Relaxed structures from a DFT study of Fe on Al's site in Al2O3 (R-3c)

They can include metastable forms and reference structures, such as a clean host or a free molecule. Learned potentials proposed many of the starting structures, and made any amorphous part.

A periodic cell (Al31FeO48, charge +3), relaxed in HSE06:
80
Lattice="-4.7595 -8.2436 0 -9.5189 0 0 -4.7595 -2.7479 -8.6638" pbc="T T T"
Al -9.576 -8.193 -8.456
Al -7.157 -4.205 -8.46
Al -11.816 -4.1 -8.456
Al -14.276 -8.244 -8.421
O -13.314 -9.63 -7.589
O -15.958 -8.381 -7.59
O -11.188 -8.376 -7.57
O -8.802 -6.769 -7.585
O -13.552 -6.717 -7.589
O -10.973 -5.48 -7.584
O -6.186 -5.504 -7.574
O -8.773 -4.241 -7.587
O -11.174 -2.608 -7.575
O -8.739 -9.684 -7.518
O -13.526 -4.088 -7.513
O -6.269 -2.727 -7.533
Al -7.163 -6.881 -6.74
Al -11.89 -6.841 -6.737
Al -9.492 -2.766 -6.741
Fe -4.756 -2.758 -6.708
Al -16.57 -9.612 -6.224
Al -11.944 -9.542 -6.22
Al -14.309 -5.577 -6.222
Al -9.517 -5.498 -6.249
O -8.014 -2.748 -5.459
O -10.263 -9.766 -5.407
O -14.962 -9.736 -5.402
O -7.877 -8.166 -5.447
O -12.645 -8.097 -5.401
O -15.218 -6.906 -5.404
O -10.447 -6.873 -5.416
O -12.644 -5.583 -5.443
O -7.86 -5.618 -5.418
O -10.239 -4.001 -5.418
O -5.448 -4.009 -5.419
O -12.837 -2.718 -5.423
Al -9.493 -8.216 -4.565
Al -11.883 -4.153 -4.563
Al -7.174 -4.123 -4.562
Al -14.277 -8.246 -4.536
Al -11.897 -6.882 -4.078
Al -7.126 -6.867 -4.078
Al -9.534 -2.745 -4.074
Al -4.759 -2.747 -4.011
O -10.971 -8.26 -3.259
O -8.774 -6.989 -3.252
O -6.401 -5.373 -3.262
O -8.597 -4.107 -3.253
O -11.184 -2.863 -3.259
O -6.213 -8.249 -3.229
O -13.55 -6.983 -3.227
O -11.181 -5.395 -3.25
O -3.834 -4.129 -3.247
O -6.415 -2.865 -3.243
O -8.786 -1.266 -3.231
O -4.023 -1.258 -3.245
Al -9.516 -5.498 -2.435
Al -4.76 -5.495 -2.422
Al -7.136 -1.378 -2.422
Al -2.376 -1.38 -2.422
Al -9.493 -8.254 -1.925
Al -14.28 -8.244 -1.908
Al -11.913 -4.14 -1.925
Al -7.143 -4.1 -1.925
O -10.201 -6.768 -1.095
O -12.841 -5.525 -1.051
O -8.075 -5.457 -1.095
O -10.271 -4.271 -1.094
O -5.496 -4.235 -1.089
O -3.105 -2.65 -1.091
O -5.672 -1.371 -1.09
O -7.832 -8.364 -1.049
O -12.632 -8.328 -1.032
O -5.512 -6.78 -1.033
O -7.877 -2.605 -1.05
O -10.41 -1.385 -1.035
Al -11.814 -6.857 -0.305
Al -7.19 -6.809 -0.304
Al -9.545 -2.826 -0.304
Al -4.757 -2.752 -0.244

A periodic cell (Al31FeO48, charge -5), relaxed in HSE06:
80
Lattice="-4.7595 -8.2436 0 -9.5189 0 0 -4.7595 -2.7479 -8.6638" pbc="T T T"
Al -7.219 -4.153 -8.504
Al -14.259 -8.182 -8.442
Al -9.52 -8.225 -8.432
Al -12.038 -4.093 -8.269
O -6.492 -5.639 -7.803
O -8.496 -9.477 -7.668
O -6.562 -2.658 -7.673
O -13.375 -9.578 -7.626
O -11.163 -8.368 -7.587
O -15.871 -8.316 -7.612
O -13.52 -6.757 -7.571
O -8.825 -6.749 -7.613
O -10.952 -5.581 -7.634
O -8.852 -4.219 -7.633
O -11.11 -2.556 -7.643
Fe -4.735 -3.457 -7.344
Al -7.149 -6.884 -6.779
Al -9.516 -2.697 -6.768
Al -11.899 -6.926 -6.682
O -12.685 -4.197 -6.637
Al -11.805 -9.683 -6.267
Al -16.737 -9.625 -6.293
Al -9.531 -5.501 -6.319
Al -14.166 -5.43 -6.221
O -14.991 -9.728 -5.462
O -7.907 -8.067 -5.5
O -15.204 -6.827 -5.471
O -10.249 -4.024 -5.455
O -8.056 -2.797 -5.485
O -12.614 -8.227 -5.431
O -10.405 -6.873 -5.436
O -7.887 -5.576 -5.447
O -10.305 -9.654 -5.323
O -12.602 -5.848 -5.271
O -5.495 -4.034 -5.325
O -12.7 -2.451 -5.106
Al -12.028 -4.103 -4.902
Al -9.522 -8.231 -4.584
Al -7.126 -4.116 -4.586
Al -14.273 -8.262 -4.435
Al -7.142 -6.854 -4.164
Al -4.765 -2.694 -4.237
Al -9.545 -2.754 -4.127
Al -11.909 -6.892 -4.014
O -6.331 -8.249 -3.431
O -13.561 -6.966 -3.308
O -8.792 -6.937 -3.291
O -8.59 -4.132 -3.287
O -3.845 -4.141 -3.332
O -8.747 -1.348 -3.348
O -10.969 -8.218 -3.237
O -11.138 -5.408 -3.234
O -6.431 -5.404 -3.242
O -11.121 -2.873 -3.236
O -6.419 -2.854 -3.244
O -4.089 -1.194 -3.229
Al -4.737 -5.562 -2.464
Al -2.377 -1.332 -2.544
Al -9.52 -5.477 -2.423
Al -7.203 -1.349 -2.408
Al -11.905 -4.087 -2.057
Al -7.137 -4.088 -1.952
Al -9.555 -8.252 -1.943
O -12.489 -8.204 -1.236
O -12.81 -5.446 -1.151
O -3.225 -2.629 -1.203
O -10.607 -1.403 -1.232
O -7.927 -8.312 -1.135
O -10.209 -6.722 -1.107
O -8.042 -5.469 -1.099
O -5.502 -4.259 -1.119
O -10.225 -4.219 -1.112
O -7.891 -2.626 -1.099
O -5.715 -1.369 -1.098
O -5.503 -6.755 -1.045
Al -14.193 -8.356 -0.779
Al -11.849 -6.786 -0.253
Al -4.819 -2.745 -0.297
Al -7.191 -6.877 -0.238
Al -9.626 -2.667 -0.147

A periodic cell (Al31FeO48, charge -4, atomic moments summing to 2.9 μB), relaxed in HSE06:
80
Lattice="-4.7595 -8.2436 0 -9.5189 0 0 -4.7595 -2.7479 -8.6638" pbc="T T T"
Al -7.225 -4.14 -8.497
Al -14.261 -8.164 -8.442
Al -9.516 -8.204 -8.449
Al -12.045 -4.113 -8.269
O -8.479 -9.458 -7.674
O -6.639 -2.632 -7.657
O -13.407 -9.553 -7.616
O -11.165 -8.355 -7.593
O -15.876 -8.282 -7.615
O -13.535 -6.697 -7.582
O -8.769 -6.73 -7.624
O -10.949 -5.575 -7.626
O -6.253 -5.475 -7.624
O -8.844 -4.223 -7.622
O -11.141 -2.572 -7.616
Fe -4.67 -2.99 -7.273
Al -7.116 -6.841 -6.764
Al -9.523 -2.701 -6.765
Al -11.902 -6.921 -6.677
O -12.835 -4.303 -6.679
Al -11.846 -9.674 -6.259
Al -16.69 -9.584 -6.269
Al -9.529 -5.507 -6.311
Al -14.208 -5.474 -6.194
O -7.901 -8.071 -5.492
O -10.28 -4.033 -5.466
O -8.082 -2.799 -5.471
O -14.994 -9.727 -5.449
O -10.303 -9.681 -5.357
O -12.625 -8.231 -5.426
O -15.202 -6.859 -5.445
O -10.401 -6.885 -5.443
O -7.883 -5.589 -5.45
O -12.608 -5.874 -5.252
O -5.519 -4.089 -5.349
O -12.72 -2.492 -5.187
Al -12.052 -4.14 -4.93
Al -9.524 -8.25 -4.597
Al -7.142 -4.125 -4.593
Al -14.272 -8.273 -4.417
Al -4.772 -2.722 -4.248
Al -7.148 -6.874 -4.146
Al -9.558 -2.767 -4.121
Al -11.905 -6.906 -3.999
O -6.327 -8.259 -3.405
O -13.557 -6.988 -3.283
O -8.797 -6.958 -3.286
O -8.6 -4.149 -3.294
O -3.85 -4.147 -3.343
O -6.412 -2.873 -3.273
O -8.759 -1.359 -3.318
O -10.963 -8.244 -3.248
O -11.139 -5.416 -3.23
O -6.432 -5.419 -3.238
O -11.142 -2.868 -3.239
O -4.084 -1.229 -3.244
Al -4.736 -5.572 -2.466
Al -2.389 -1.34 -2.542
Al -9.521 -5.492 -2.428
Al -7.182 -1.374 -2.417
Al -11.911 -4.098 -2.071
Al -9.554 -8.258 -1.95
Al -7.117 -4.123 -1.975
O -12.468 -8.219 -1.223
O -12.811 -5.454 -1.156
O -10.629 -1.415 -1.215
O -7.933 -8.323 -1.135
O -5.511 -6.757 -1.052
O -10.21 -6.723 -1.105
O -8.054 -5.466 -1.097
O -5.49 -4.257 -1.119
O -10.239 -4.202 -1.105
O -7.859 -2.668 -1.138
O -3.185 -2.653 -1.136
O -5.705 -1.379 -1.103
Al -14.197 -8.371 -0.898
Al -11.839 -6.786 -0.263
Al -9.553 -2.675 -0.279
Al -4.816 -2.742 -0.291
Al -7.207 -6.867 -0.238

A periodic cell (Al31FeO48, charge +3, atomic moments summing to 2 μB), relaxed in HSE06:
80
Lattice="-4.7595 -8.2436 0 -9.5189 0 0 -4.7595 -2.7479 -8.6638" pbc="T T T"
Al -14.273 -8.247 -8.426
Al -9.553 -8.221 -8.446
Al -7.136 -4.17 -8.442
Al -11.859 -4.107 -8.445
O -13.328 -9.631 -7.595
O -15.948 -8.367 -7.598
O -11.177 -8.37 -7.579
O -8.795 -6.766 -7.585
O -13.548 -6.734 -7.598
O -10.974 -5.484 -7.588
O -6.193 -5.499 -7.582
O -8.776 -4.235 -7.593
O -11.174 -2.62 -7.577
O -8.653 -9.652 -7.528
O -13.545 -4.165 -7.525
O -6.347 -2.672 -7.529
Al -11.89 -6.859 -6.753
Al -7.147 -6.865 -6.75
Al -9.507 -2.76 -6.752
Fe -4.759 -2.75 -6.672
Al -16.609 -9.594 -6.26
Al -11.943 -9.586 -6.254
Al -14.281 -5.558 -6.257
Al -9.522 -5.503 -6.262
O -10.262 -9.758 -5.407
O -14.994 -9.735 -5.422
O -12.638 -8.124 -5.418
O -7.866 -8.144 -5.424
O -15.208 -6.887 -5.42
O -10.445 -6.876 -5.422
O -12.634 -5.607 -5.428
O -7.867 -5.607 -5.428
O -10.251 -4.015 -5.415
O -5.453 -4.012 -5.409
O -12.839 -2.718 -5.41
O -8.054 -2.748 -5.43
Al -14.277 -8.242 -4.561
Al -9.492 -8.205 -4.569
Al -11.891 -4.16 -4.572
Al -7.181 -4.117 -4.564
Al -11.898 -6.886 -4.101
Al -7.119 -6.866 -4.095
Al -9.512 -2.744 -4.094
Al -4.759 -2.747 -3.99
O -10.956 -8.256 -3.275
O -8.77 -6.979 -3.255
O -6.401 -5.364 -3.276
O -8.597 -4.109 -3.251
O -11.181 -2.857 -3.285
O -6.204 -8.239 -3.248
O -13.54 -6.981 -3.245
O -11.169 -5.393 -3.244
O -3.828 -4.131 -3.247
O -6.415 -2.854 -3.245
O -8.788 -1.26 -3.243
O -4.011 -1.257 -3.24
Al -9.508 -5.492 -2.421
Al -4.77 -5.507 -2.415
Al -7.142 -1.361 -2.412
Al -2.357 -1.368 -2.411
Al -9.501 -8.253 -1.918
Al -14.271 -8.247 -1.912
Al -11.918 -4.147 -1.913
Al -7.141 -4.104 -1.92
O -7.845 -8.361 -1.066
O -12.621 -8.349 -1.071
O -10.225 -6.765 -1.094
O -5.5 -6.766 -1.076
O -12.838 -5.524 -1.062
O -8.069 -5.476 -1.095
O -10.266 -4.252 -1.103
O -5.492 -4.236 -1.092
O -3.108 -2.651 -1.086
O -7.879 -2.617 -1.063
O -10.437 -1.387 -1.074
O -5.678 -1.372 -1.091
Al -11.856 -6.875 -0.288
Al -7.156 -6.83 -0.286
Al -9.541 -2.788 -0.287
Al -4.767 -2.748 -0.248

A periodic cell (Al31FeO48, charge -1), relaxed in HSE06:
80
Lattice="-4.7595 -8.2436 0 -9.5189 0 0 -4.7595 -2.7479 -8.6638" pbc="T T T"
Al -9.509 -8.253 -8.413
Al -14.277 -8.245 -8.423
Al -11.908 -4.126 -8.413
Al -7.134 -4.112 -8.413
O -13.376 -9.607 -7.586
O -8.538 -9.554 -7.614
O -11.164 -8.351 -7.584
O -15.906 -8.342 -7.585
O -13.546 -6.783 -7.586
O -8.784 -6.748 -7.584
O -10.968 -5.505 -7.584
O -6.22 -5.495 -7.584
O -13.52 -4.316 -7.613
O -8.798 -4.235 -7.584
O -11.166 -2.642 -7.584
O -6.492 -2.62 -7.614
Al -11.905 -6.877 -6.743
Al -7.127 -6.875 -6.744
Al -9.516 -2.738 -6.744
Fe -4.757 -2.75 -6.667
Al -16.694 -9.634 -6.274
Al -11.865 -9.644 -6.275
Al -14.27 -5.457 -6.274
Al -9.517 -5.497 -6.262
O -15.012 -9.733 -5.42
O -10.274 -9.692 -5.362
O -12.621 -8.14 -5.42
O -7.864 -8.129 -5.414
O -15.195 -6.865 -5.419
O -10.438 -6.868 -5.414
O -12.622 -5.614 -5.413
O -7.869 -5.612 -5.414
O -5.505 -4.057 -5.362
O -10.242 -4.014 -5.415
O -8.065 -2.75 -5.413
O -12.77 -2.745 -5.362
Al -14.276 -8.246 -4.59
Al -9.514 -8.238 -4.569
Al -11.89 -4.13 -4.569
Al -7.145 -4.125 -4.569
Al -11.899 -6.873 -4.097
Al -7.133 -6.872 -4.097
Al -9.517 -2.745 -4.097
Al -4.757 -2.749 -4.13
O -6.212 -8.245 -3.254
O -13.548 -6.984 -3.254
O -8.79 -6.977 -3.255
O -11.163 -5.385 -3.255
O -8.596 -4.127 -3.255
O -8.788 -1.26 -3.254
O -10.98 -8.234 -3.236
O -6.415 -5.394 -3.236
O -3.832 -4.12 -3.245
O -11.155 -2.861 -3.235
O -6.407 -2.866 -3.244
O -4.032 -1.261 -3.245
Al -9.516 -5.497 -2.405
Al -4.751 -5.494 -2.409
Al -7.136 -1.382 -2.408
Al -2.382 -1.372 -2.409
Al -14.276 -8.245 -1.919
Al -9.525 -8.248 -1.928
Al -11.896 -4.115 -1.928
Al -7.131 -4.128 -1.927
O -12.624 -8.362 -1.087
O -7.879 -8.357 -1.106
O -10.252 -6.759 -1.089
O -5.483 -6.757 -1.088
O -12.812 -5.487 -1.106
O -8.057 -5.504 -1.088
O -10.241 -4.231 -1.088
O -5.483 -4.239 -1.081
O -7.86 -2.649 -1.106
O -3.106 -2.634 -1.081
O -10.443 -1.374 -1.087
O -5.683 -1.377 -1.08
Al -11.907 -6.862 -0.237
Al -7.139 -6.886 -0.238
Al -4.757 -2.75 -0.242
Al -9.503 -2.745 -0.237

A periodic cell (Al31FeO48, charge +3), relaxed in DD-RSH-CAM:
80
Lattice="-4.7595 -8.2436 0 -9.5189 0 0 -4.7595 -2.7479 -8.6638" pbc="T T T"
Al -14.287 -8.237 -8.415
Al -9.512 -8.25 -8.404
Al -7.132 -4.157 -8.444
Al -11.866 -4.108 -8.43
O -13.333 -9.613 -7.584
O -15.934 -8.353 -7.586
O -11.172 -8.35 -7.595
O -13.545 -6.724 -7.578
O -8.789 -6.75 -7.575
O -10.959 -5.485 -7.585
O -6.187 -5.486 -7.579
O -8.771 -4.223 -7.592
O -11.162 -2.621 -7.582
O -8.597 -9.625 -7.545
O -13.545 -4.144 -7.531
O -6.37 -2.641 -7.55
Al -11.891 -6.851 -6.727
Al -7.138 -6.865 -6.73
Al -9.52 -2.753 -6.735
Fe -4.726 -2.756 -6.653
Al -16.629 -9.597 -6.254
Al -11.933 -9.604 -6.244
Al -14.283 -5.536 -6.241
Al -9.513 -5.505 -6.23
O -10.233 -9.763 -5.451
O -14.995 -9.737 -5.418
O -12.625 -8.129 -5.407
O -7.862 -8.129 -5.414
O -15.207 -6.878 -5.411
O -10.443 -6.879 -5.416
O -12.629 -5.607 -5.42
O -7.856 -5.609 -5.414
O -10.243 -4.014 -5.418
O -5.471 -4.014 -5.402
O -12.83 -2.732 -5.415
O -8.059 -2.748 -5.426
Al -14.284 -8.247 -4.577
Al -9.494 -8.22 -4.566
Al -11.879 -4.146 -4.57
Al -7.175 -4.115 -4.579
Al -11.89 -6.883 -4.082
Al -7.127 -6.875 -4.084
Al -9.522 -2.746 -4.087
Al -4.749 -2.754 -4.014
O -10.958 -8.26 -3.269
O -11.171 -2.865 -3.258
O -6.202 -8.243 -3.241
O -13.552 -6.981 -3.238
O -8.779 -6.986 -3.246
O -11.175 -5.39 -3.245
O -6.394 -5.392 -3.229
O -8.586 -4.118 -3.249
O -3.819 -4.116 -3.245
O -6.41 -2.868 -3.244
O -8.786 -1.263 -3.241
O -4.028 -1.258 -3.248
Al -9.521 -5.502 -2.425
Al -4.73 -5.475 -2.445
Al -7.136 -1.365 -2.421
Al -2.372 -1.377 -2.436
Al -14.277 -8.269 -1.934
Al -9.517 -8.252 -1.925
Al -11.895 -4.133 -1.926
Al -7.157 -4.12 -1.925
O -12.626 -8.361 -1.087
O -7.861 -8.367 -1.08
O -10.244 -6.767 -1.087
O -12.854 -5.52 -1.071
O -8.082 -5.487 -1.087
O -10.259 -4.256 -1.087
O -5.498 -4.263 -1.097
O -3.115 -2.655 -1.079
O -7.881 -2.627 -1.052
O -10.451 -1.391 -1.078
O -5.688 -1.384 -1.086
O -5.508 -6.812 -1.006
Al -11.878 -6.877 -0.257
Al -7.2 -6.843 -0.261
Al -9.546 -2.78 -0.272
Al -4.764 -2.748 -0.232

A periodic cell (Al31FeO48, charge +2, atomic moments summing to 3.2 μB), relaxed in DD-RSH-CAM:
80
Lattice="-4.7595 -8.2436 0 -9.5189 0 0 -4.7595 -2.7479 -8.6638" pbc="T T T"
Al -9.619 -8.129 -8.52
Al -11.751 -4.085 -8.494
Al -14.263 -8.246 -8.428
Al -7.132 -4.139 -8.424
O -8.679 -9.526 -7.683
O -13.437 -4.179 -7.698
O -13.368 -9.603 -7.569
O -15.951 -8.378 -7.579
O -11.195 -8.335 -7.586
O -8.81 -6.758 -7.605
O -13.567 -6.715 -7.577
O -10.967 -5.477 -7.599
O -6.184 -5.502 -7.55
O -8.782 -4.248 -7.588
O -11.16 -2.595 -7.562
O -6.477 -2.623 -7.601
Al -7.188 -6.897 -6.753
Al -11.899 -6.84 -6.748
Al -9.479 -2.771 -6.734
Fe -4.855 -2.752 -6.636
Al -9.527 -5.497 -6.252
Al -16.512 -9.653 -6.159
Al -11.956 -9.578 -6.244
Al -14.375 -5.645 -6.159
O -7.913 -8.21 -5.494
O -12.67 -5.563 -5.483
O -14.938 -9.746 -5.369
O -10.311 -9.714 -5.359
O -12.645 -8.099 -5.41
O -15.253 -6.963 -5.379
O -10.463 -6.862 -5.419
O -7.869 -5.653 -5.421
O -5.488 -4.097 -5.377
O -10.242 -4.007 -5.422
O -8.049 -2.762 -5.414
O -12.789 -2.722 -5.392
Al -9.53 -8.238 -4.576
Al -11.887 -4.129 -4.578
Al -7.159 -4.15 -4.568
Al -14.256 -8.265 -4.52
Al -11.889 -6.881 -4.085
Al -7.134 -6.884 -4.065
Al -9.505 -2.761 -4.072
Al -4.747 -2.746 -4.009
O -8.788 -6.999 -3.271
O -11.171 -5.387 -3.274
O -8.587 -4.135 -3.254
O -3.821 -4.12 -3.256
O -6.404 -2.882 -3.254
O -6.209 -8.26 -3.227
O -10.98 -8.242 -3.232
O -13.543 -6.986 -3.247
O -6.41 -5.4 -3.242
O -11.153 -2.862 -3.234
O -8.777 -1.256 -3.221
O -4.028 -1.257 -3.243
Al -7.126 -1.404 -2.452
Al -9.515 -5.506 -2.43
Al -4.741 -5.497 -2.447
Al -2.376 -1.38 -2.404
Al -14.278 -8.243 -1.901
Al -9.493 -8.242 -1.94
Al -11.892 -4.122 -1.944
Al -7.14 -4.128 -1.934
O -7.855 -8.367 -1.093
O -10.22 -6.755 -1.102
O -5.48 -6.745 -1.064
O -12.822 -5.477 -1.107
O -8.062 -5.492 -1.081
O -10.248 -4.266 -1.092
O -5.483 -4.2 -1.117
O -7.846 -2.622 -1.106
O -3.079 -2.633 -1.084
O -5.659 -1.364 -1.102
O -12.646 -8.316 -0.99
O -10.399 -1.379 -1.026
Al -11.832 -6.803 -0.294
Al -9.507 -2.817 -0.302
Al -4.721 -2.73 -0.254
Al -7.159 -6.876 -0.25

A periodic cell (Al31FeO48, charge +1, atomic moments summing to 2 μB), relaxed in DD-RSH-CAM:
80
Lattice="-4.7595 -8.2436 0 -9.5189 0 0 -4.7595 -2.7479 -8.6638" pbc="T T T"
Al -14.276 -8.244 -8.429
Al -9.536 -8.233 -8.434
Al -11.874 -4.114 -8.436
Al -7.138 -4.139 -8.428
O -13.35 -9.624 -7.59
O -8.613 -9.625 -7.557
O -15.937 -8.361 -7.589
O -11.174 -8.364 -7.581
O -8.795 -6.76 -7.585
O -13.547 -6.743 -7.59
O -10.972 -5.493 -7.587
O -6.202 -5.498 -7.582
O -13.539 -4.214 -7.56
O -8.786 -4.239 -7.583
O -11.172 -2.624 -7.584
O -6.407 -2.649 -7.56
Al -11.889 -6.865 -6.745
Al -7.146 -6.868 -6.746
Al -9.517 -2.759 -6.744
Fe -4.753 -2.745 -6.661
Al -16.627 -9.599 -6.262
Al -11.932 -9.607 -6.272
Al -14.273 -5.531 -6.266
Al -9.517 -5.497 -6.26
O -10.255 -9.755 -5.42
O -14.999 -9.734 -5.418
O -12.628 -8.129 -5.422
O -7.864 -8.135 -5.421
O -15.202 -6.874 -5.42
O -10.44 -6.874 -5.419
O -12.628 -5.612 -5.42
O -7.862 -5.611 -5.419
O -10.249 -4.01 -5.42
O -5.47 -4.005 -5.418
O -12.829 -2.734 -5.413
O -8.062 -2.746 -5.419
Al -14.276 -8.245 -4.57
Al -9.496 -8.219 -4.566
Al -11.884 -4.152 -4.566
Al -7.173 -4.12 -4.565
Al -11.897 -6.88 -4.092
Al -7.127 -6.867 -4.091
Al -9.525 -2.743 -4.09
Al -4.754 -2.751 -4.011
O -10.962 -8.255 -3.267
O -8.78 -6.984 -3.25
O -11.173 -5.389 -3.251
O -6.406 -5.369 -3.265
O -11.179 -2.866 -3.261
O -8.791 -1.259 -3.25
O -6.21 -8.243 -3.249
O -13.546 -6.986 -3.248
O -8.597 -4.117 -3.25
O -3.832 -4.129 -3.246
O -6.412 -2.862 -3.246
O -4.025 -1.257 -3.249
Al -9.516 -5.498 -2.418
Al -4.761 -5.507 -2.413
Al -7.141 -1.368 -2.414
Al -2.367 -1.374 -2.411
Al -14.274 -8.245 -1.922
Al -9.507 -8.247 -1.919
Al -11.901 -4.129 -1.918
Al -7.14 -4.117 -1.918
O -12.617 -8.355 -1.084
O -7.854 -8.362 -1.078
O -10.237 -6.759 -1.093
O -5.49 -6.758 -1.083
O -12.826 -5.506 -1.074
O -8.063 -5.492 -1.089
O -10.248 -4.246 -1.089
O -5.485 -4.238 -1.088
O -7.87 -2.625 -1.078
O -3.105 -2.638 -1.087
O -10.438 -1.379 -1.083
O -5.679 -1.374 -1.088
Al -11.874 -6.874 -0.27
Al -7.142 -6.859 -0.264
Al -9.529 -2.763 -0.27
Al -4.755 -2.75 -0.244

A periodic cell (Al31FeO48, atomic moments summing to 4.9 μB), relaxed in DD-RSH-CAM:
80
Lattice="-4.7595 -8.2436 0 -9.5189 0 0 -4.7595 -2.7479 -8.6638" pbc="T T T"
Al -14.276 -8.245 -8.419
Al -9.52 -8.223 -8.438
Al -11.876 -4.13 -8.438
Al -7.153 -4.137 -8.438
O -13.37 -9.611 -7.579
O -8.547 -9.547 -7.61
O -11.167 -8.36 -7.576
O -15.912 -8.345 -7.578
O -13.546 -6.776 -7.58
O -8.787 -6.747 -7.587
O -10.966 -5.502 -7.587
O -6.21 -5.495 -7.579
O -13.508 -4.311 -7.609
O -8.795 -4.238 -7.584
O -11.172 -2.633 -7.578
O -6.495 -2.63 -7.61
Fe -4.758 -2.749 -6.787
Al -11.893 -6.87 -6.742
Al -7.139 -6.869 -6.742
Al -9.517 -2.752 -6.742
Al -16.637 -9.606 -6.25
Al -14.274 -5.521 -6.25
Al -9.516 -5.497 -6.257
Al -11.918 -9.609 -6.25
O -14.995 -9.733 -5.412
O -10.279 -9.715 -5.375
O -12.63 -8.125 -5.413
O -7.865 -8.13 -5.414
O -15.203 -6.879 -5.411
O -10.441 -6.87 -5.415
O -12.621 -5.615 -5.414
O -7.865 -5.614 -5.415
O -5.485 -4.051 -5.376
O -10.244 -4.01 -5.417
O -12.789 -2.73 -5.376
O -8.063 -2.75 -5.412
Al -14.276 -8.245 -4.571
Al -9.518 -8.238 -4.569
Al -11.889 -4.126 -4.569
Al -7.143 -4.129 -4.569
Al -11.897 -6.869 -4.089
Al -7.139 -6.872 -4.089
Al -9.515 -2.75 -4.088
Al -4.758 -2.749 -4.087
O -8.791 -6.982 -3.25
O -11.165 -5.379 -3.253
O -8.592 -4.127 -3.252
O -10.978 -8.238 -3.239
O -6.211 -8.246 -3.25
O -13.549 -6.984 -3.247
O -6.413 -5.39 -3.238
O -3.825 -4.121 -3.246
O -11.16 -2.86 -3.237
O -6.41 -2.87 -3.244
O -8.79 -1.258 -3.249
O -4.036 -1.255 -3.246
Al -9.517 -5.497 -2.409
Al -4.751 -5.496 -2.416
Al -7.139 -1.381 -2.416
Al -2.382 -1.37 -2.416
Al -14.276 -8.245 -1.922
Al -9.523 -8.245 -1.928
Al -11.892 -4.118 -1.928
Al -7.134 -4.129 -1.927
O -12.625 -8.36 -1.078
O -7.875 -8.362 -1.099
O -10.248 -6.756 -1.086
O -5.485 -6.76 -1.079
O -12.816 -5.487 -1.098
O -8.062 -5.501 -1.084
O -10.24 -4.238 -1.085
O -5.48 -4.239 -1.084
O -7.859 -2.645 -1.1
O -3.108 -2.634 -1.086
O -10.439 -1.374 -1.078
O -5.683 -1.378 -1.084
Al -11.892 -6.858 -0.249
Al -7.15 -6.875 -0.249
Al -9.506 -2.76 -0.249
Al -4.757 -2.749 -0.242

A periodic cell (Al31FeO48, charge -1, atomic moments summing to 3.9 μB), relaxed in DD-RSH-CAM:
80
Lattice="-4.7595 -8.2436 0 -9.5189 0 0 -4.7595 -2.7479 -8.6638" pbc="T T T"
Al -14.276 -8.243 -8.418
Al -9.512 -8.227 -8.425
Al -11.878 -4.137 -8.432
Al -7.157 -4.121 -8.423
O -13.397 -9.598 -7.578
O -8.486 -9.467 -7.632
O -11.164 -8.355 -7.579
O -15.888 -8.326 -7.577
O -13.545 -6.796 -7.578
O -8.782 -6.733 -7.586
O -10.961 -5.511 -7.586
O -6.214 -5.489 -7.579
O -13.479 -4.381 -7.63
O -8.81 -4.236 -7.583
O -11.177 -2.638 -7.579
O -6.581 -2.612 -7.634
Fe -4.738 -2.762 -6.847
Al -11.902 -6.877 -6.742
Al -7.129 -6.872 -6.742
Al -9.522 -2.738 -6.741
Al -16.676 -9.62 -6.257
Al -11.888 -9.637 -6.264
Al -9.517 -5.498 -6.258
Al -14.272 -5.486 -6.249
O -15.003 -9.734 -5.41
O -12.625 -8.134 -5.414
O -7.866 -8.121 -5.409
O -15.2 -6.873 -5.409
O -10.441 -6.87 -5.413
O -12.615 -5.617 -5.408
O -7.869 -5.615 -5.412
O -10.241 -4.013 -5.414
O -8.071 -2.755 -5.407
O -10.294 -9.701 -5.346
O -5.5 -4.093 -5.323
O -12.747 -2.718 -5.323
Al -14.275 -8.247 -4.582
Al -9.523 -8.247 -4.57
Al -11.888 -4.119 -4.567
Al -7.138 -4.133 -4.566
Al -11.899 -6.869 -4.093
Al -7.139 -6.875 -4.091
Al -4.758 -2.757 -4.144
Al -9.516 -2.748 -4.091
O -8.796 -6.98 -3.253
O -11.16 -5.379 -3.258
O -8.593 -4.131 -3.255
O -10.986 -8.23 -3.226
O -6.21 -8.247 -3.249
O -13.55 -6.986 -3.249
O -6.422 -5.407 -3.216
O -3.821 -4.119 -3.243
O -11.145 -2.86 -3.216
O -6.411 -2.873 -3.24
O -8.79 -1.257 -3.249
O -4.041 -1.255 -3.245
Al -9.517 -5.497 -2.407
Al -4.746 -5.491 -2.413
Al -7.138 -1.387 -2.415
Al -2.389 -1.368 -2.413
Al -14.277 -8.246 -1.918
Al -9.53 -8.247 -1.935
Al -11.892 -4.112 -1.932
Al -7.129 -4.136 -1.931
O -12.628 -8.362 -1.071
O -7.887 -8.36 -1.12
O -10.25 -6.755 -1.092
O -5.48 -6.759 -1.077
O -12.809 -5.479 -1.12
O -8.064 -5.504 -1.086
O -10.238 -4.236 -1.089
O -5.478 -4.239 -1.081
O -7.856 -2.654 -1.117
O -3.106 -2.63 -1.083
O -10.44 -1.371 -1.071
O -5.685 -1.38 -1.083
Al -7.156 -6.885 -0.242
Al -11.894 -6.84 -0.241
Al -9.497 -2.764 -0.242
Al -4.754 -2.75 -0.242
